Relaxed structures: NbW4AlN6

The amount of Mo in NbW4AlN6 was varied, by putting it in place of one W atom (site 4 of 4) in cells of 48 and 12 atoms. In each cell the atoms and the lattice relaxed.

NbW4AlN6 (P3m1), relaxed in optB88-vdW (VASP):
{"group": "P3m1", "cell": {"a": 2.989, "c": 18.515}, "sites": [["Al", "1a", 0, 0, 0.3766], ["N", "1a", 0, 0, 0.1607], ["N", "1a", 0, 0, 0.4785], ["N", "1a", 0, 0, 0.821], ["N", "1c", "2/3", "1/3", 0.3414], ["N", "1c", "2/3", "1/3", 0.6506], ["N", "1c", "2/3", "1/3", 0.9939], ["Nb", "1c", "2/3", "1/3", 0.2276], ["W", "1a", 0, 0, 0.0569], ["W", "1a", 0, 0, 0.7134], ["W", "1c", "2/3", "1/3", 0.5436], ["W", "1c", "2/3", "1/3", 0.8857]]}

NbW4AlN6 (P3m1), relaxed in GAM (VASP):
{"group": "P3m1", "cell": {"a": 2.981, "c": 18.447}, "sites": [["Al", "1a", 0, 0, 0.3744], ["N", "1a", 0, 0, 0.1608], ["N", "1a", 0, 0, 0.4771], ["N", "1a", 0, 0, 0.8207], ["N", "1c", "2/3", "1/3", 0.3416], ["N", "1c", "2/3", "1/3", 0.6495], ["N", "1c", "2/3", "1/3", 0.9947], ["Nb", "1c", "2/3", "1/3", 0.2291], ["W", "1a", 0, 0, 0.0586], ["W", "1a", 0, 0, 0.7136], ["W", "1c", "2/3", "1/3", 0.5432], ["W", "1c", "2/3", "1/3", 0.8868]]}

NbW4AlN6 (P3m1), relaxed in MS2 (VASP):
{"group": "P3m1", "cell": {"a": 2.951, "c": 18.511}, "sites": [["Al", "1a", 0, 0, 0.3771], ["N", "1a", 0, 0, 0.16], ["N", "1a", 0, 0, 0.4782], ["N", "1a", 0, 0, 0.8207], ["N", "1c", "2/3", "1/3", 0.3417], ["N", "1c", "2/3", "1/3", 0.6504], ["N", "1c", "2/3", "1/3", 0.9936], ["Nb", "1c", "2/3", "1/3", 0.2286], ["W", "1a", 0, 0, 0.0568], ["W", "1a", 0, 0, 0.7135], ["W", "1c", "2/3", "1/3", 0.5437], ["W", "1c", "2/3", "1/3", 0.8858]]}

NbW4AlN6 (P3m1), relaxed in HSE06 (our DFT code):
{"group": "P3m1", "cell": {"a": 2.97, "c": 18.2}, "sites": [["Al", "1a", 0, 0, 0.3762], ["N", "1a", 0, 0, 0.1606], ["N", "1a", 0, 0, 0.4792], ["N", "1a", 0, 0, 0.8212], ["N", "1c", "2/3", "1/3", 0.3402], ["N", "1c", "2/3", "1/3", 0.6511], ["N", "1c", "2/3", "1/3", 0.9945], ["Nb", "1c", "2/3", "1/3", 0.2268], ["W", "1a", 0, 0, 0.0569], ["W", "1a", 0, 0, 0.7131], ["W", "1c", "2/3", "1/3", 0.5444], ["W", "1c", "2/3", "1/3", 0.8858]]}

Mo substituting for W (site 4 of 4) in NbW4AlN6 (P3m1), 6.25% Mo, relaxed in r2SCAN (our DFT code) (doubtful: the cells may differ in a second way, such as a distortion that only some of them made, so their differences needn't come from the stated change):
{"group": "P3m1", "cell": {"a": 5.968, "c": 18.26}, "sites": [["Al", "1c", "2/3", "1/3", 0.3784], ["Al", "3d", 0.1657, 0.3314, 0.3746], ["Mo", "1c", "2/3", "1/3", 0.0656], ["N", "1a", 0, 0, 0.3392], ["N", "1a", 0, 0, 0.6509], ["N", "1a", 0, 0, 0.9927], ["N", "1c", "2/3", "1/3", 0.1719], ["N", "1c", "2/3", "1/3", 0.4808], ["N", "1c", "2/3", "1/3", 0.8217], ["N", "3d", 0.1663, 0.3326, 0.4778], ["N", "3d", 0.1677, 0.3354, 0.1582], ["N", "3d", 0.1694, 0.3387, 0.8216], ["N", "3d", 0.501, 0.0021, 0.6507], ["N", "3d", 0.5017, 0.0034, 0.3409], ["N", "3d", 0.5083, 0.0166, 0.9958], ["Nb", "1a", 0, 0, 0.2219], ["Nb", "3d", 0.016, 0.508, 0.2272], ["W", "1a", 0, 0, 0.5434], ["W", "1a", 0, 0, 0.8836], ["W", "1c", "2/3", "1/3", 0.7137], ["W", "3d", 0.005, 0.5025, 0.5437], ["W", "3d", 0.1671, 0.3342, 0.7133], ["W", "3d", 0.1681, 0.3362, 0.0541], ["W", "3d", 0.501, 0.0019, 0.8874]]}

Mo substituting for W (site 4 of 4) in NbW4AlN6 (P3m1), 6.25% Mo, relaxed in PBEsol (our DFT code) (doubtful: the cells may differ in a second way, such as a distortion that only some of them made, so their differences needn't come from the stated change):
{"group": "P3m1", "cell": {"a": 5.945, "c": 18.199}, "sites": [["Al", "1c", "2/3", "1/3", 0.3769], ["Al", "3d", 0.1656, 0.3313, 0.3748], ["Mo", "1c", "2/3", "1/3", 0.0646], ["N", "1a", 0, 0, 0.3376], ["N", "1a", 0, 0, 0.6513], ["N", "1a", 0, 0, 0.9922], ["N", "1c", "2/3", "1/3", 0.1711], ["N", "1c", "2/3", "1/3", 0.4796], ["N", "1c", "2/3", "1/3", 0.8218], ["N", "3d", 0.1664, 0.3329, 0.4787], ["N", "3d", 0.1686, 0.3372, 0.1595], ["N", "3d", 0.1701, 0.3401, 0.8224], ["N", "3d", 0.5002, 0.0004, 0.6515], ["N", "3d", 0.5009, 0.0018, 0.3395], ["N", "3d", 0.5076, 0.0151, 0.9958], ["Nb", "1a", 0, 0, 0.2203], ["Nb", "3d", 0.0122, 0.5061, 0.2261], ["W", "1a", 0, 0, 0.5436], ["W", "1a", 0, 0, 0.8832], ["W", "1c", "2/3", "1/3", 0.7136], ["W", "3d", 0.0012, 0.5006, 0.544], ["W", "3d", 0.1668, 0.3337, 0.7139], ["W", "3d", 0.167, 0.334, 0.0547], ["W", "3d", 0.5015, 0.003, 0.8874]]}

Mo substituting for W (site 4 of 4) in NbW4AlN6 (P3m1), 25% Mo, relaxed in r2SCAN (our DFT code):
12
Lattice="1.4954 -2.5901 0 -2.9907 0 0 0 0 -18.1875" pbc="T T T"
N 0 -1.727 -18.092
W 0 -1.727 -16.134
N 0 0 -14.964
W 0 0 -12.985
N 0 -1.727 -11.845
W 0 -1.727 -9.89
N 0 0 -8.708
Al 0 0 -6.826
N 0 -1.727 -6.184
Nb 0 -1.727 -4.084
N 0 0 -2.934
Mo 0 0 -1.025

Mo substituting for W (site 4 of 4) in NbW4AlN6 (P3m1), 25% Mo, relaxed in PBEsol (our DFT code):
12
Lattice="1.4888 -2.5786 0 -2.9776 0 0 0 0 -18.1346" pbc="T T T"
N 0 -1.719 -18.043
W 0 -1.719 -16.086
N 0 0 -14.928
W 0 0 -12.953
N 0 -1.719 -11.822
W 0 -1.719 -9.865
N 0 0 -8.687
Al 0 0 -6.801
N 0 -1.719 -6.141
Nb 0 -1.719 -4.058
N 0 0 -2.933
Mo 0 0 -1.025

Mo substituting for W (site 4 of 4) in NbW4AlN6 (P3m1), 25% Mo, relaxed in optB88-vdW (VASP):
12
Lattice="1.5008 -2.5995 0 -3.0017 0 0 0 0 -18.367" pbc="T T T"
N 0 -1.733 -18.277
W 0 -1.733 -16.295
N 0 0 -15.108
W 0 0 -13.115
N 0 -1.733 -11.961
W 0 -1.733 -9.985
N 0 0 -8.788
Al 0 0 -6.899
N 0 -1.733 -6.255
Nb 0 -1.733 -4.135
N 0 0 -2.942
Mo 0 0 -1.032

Mo substituting for W (site 4 of 4) in NbW4AlN6 (P3m1), 25% Mo, relaxed in GAM (VASP):
12
Lattice="1.499 -2.5963 0 -2.9979 0 0 0 0 -18.2852" pbc="T T T"
N 0 -1.731 -18.208
W 0 -1.731 -16.247
N 0 0 -15.037
W 0 0 -13.061
N 0 -1.731 -11.889
W 0 -1.731 -9.935
N 0 0 -8.727
Al 0 0 -6.827
N 0 -1.731 -6.233
Nb 0 -1.731 -4.143
N 0 0 -2.93
Mo 0 0 -1.047

Mo substituting for W (site 4 of 4) in NbW4AlN6 (P3m1), 25% Mo, relaxed in MS2 (VASP):
12
Lattice="1.4836 -2.5696 0 -2.9671 0 0 0 0 -18.358" pbc="T T T"
N 0 -1.713 -18.256
W 0 -1.713 -16.285
N 0 0 -15.094
W 0 0 -13.11
N 0 -1.713 -11.952
W 0 -1.713 -9.983
N 0 0 -8.78
Al 0 0 -6.904
N 0 -1.713 -6.257
Nb 0 -1.713 -4.152
N 0 0 -2.932
Mo 0 0 -1.033

Mo substituting for W (site 4 of 4) in NbW4AlN6 (P3m1), 25% Mo, relaxed in HSE06 (our DFT code):
12
Lattice="1.493 -2.586 0 -2.9861 0 0 0 0 -18.0305" pbc="T T T"
N 0 -1.724 -17.939
W 0 -1.724 -15.996
N 0 0 -14.847
W 0 0 -12.868
N 0 -1.724 -11.751
W 0 -1.724 -9.815
N 0 0 -8.643
Al 0 0 -6.761
N 0 -1.724 -6.115
Nb 0 -1.724 -4.027
N 0 0 -2.909
Mo 0 0 -1.018
